Ti4MoCN2 (P-6m2)

This crystal was modelled from Ti4AlSiN2 (P-6m2) by replacing Si by C, then replacing Al by Mo.

r2SCAN: meta-GGA DFT (VASP), gave the structure
PBEsol: plane-wave DFT (Quantum ESPRESSO), relaxed for itself
RPA@r2SCAN: random-phase approximation (VASP), at the r2SCAN geometry

Computing times, on virtual CPUs of a shared Intel Xeon server
Method | k-points | One run
r2SCAN (VASP) | 14×14×3 | not given
r2SCAN (GPAW) | 14×14×3 | 2.5 min on 8 CPUs
PBEsol (Quantum ESPRESSO) | 14×14×3 | not given
mBEEF (VASP) | 14×14×3 | not given
RPA@r2SCAN (VASP) | n/a | not given
One run is the wall time to compute the 8-atom cell from scratch, at fixed geometry with those k-points, plus any analysis of its bands, orbitals and charges, which differs between methods. The RPA's time for a cell covers about twenty starts of its program, on the primitive cell and several k-meshes, which count as one run.

A machine-learned potential finds that this structure, once disturbed, distorts and gains at least 28 meV per atom. The formation energy's elemental references include diamond-cubic C. The RPA's numerical error is about 5 meV per atom in a crystal with a clear gap and 15 in one without, or at times three times that, so it doesn't resolve smaller differences. The density of states is a broadened average over interpolated bands, and can be 20% or more from the value at the Fermi level itself.

data_Ti4MoCN2
_symmetry_space_group_name_H-M 'P-6m2'
_symmetry_Int_Tables_number 187
_cell_length_a 2.966
_cell_length_b 2.966
_cell_length_c 12.19
_cell_angle_alpha 90
_cell_angle_beta 90
_cell_angle_gamma 120
loop_
_atom_site_label
_atom_site_fract_x
_atom_site_fract_y
_atom_site_fract_z
N1 0.3333 0.6667 0.2877
Mo1 0.6667 0.3333 0
C1 0 0 0.5
Ti1 0.6667 0.3333 0.39
Ti2 0 0 0.1897

Property | Method and value
Formation energy (eV/atom) | r2SCAN gives −1.161, PBEsol gives −1.139, RPA@r2SCAN gives −1.018
Volume per atom (Å³) | r2SCAN gives 11.61, PBEsol gives 11.31
Density of states at E_F (states/eV per atom) | r2SCAN gives 0.55, PBEsol gives 0.56

It has no band gap in r2SCAN, and the states at the Fermi level are mainly Ti d and Mo d.

At 0 K, the machine-learned potential MACE-MPA-0 finds it unstable, with imaginary vibration at the zone centre (down to 35i cm⁻¹).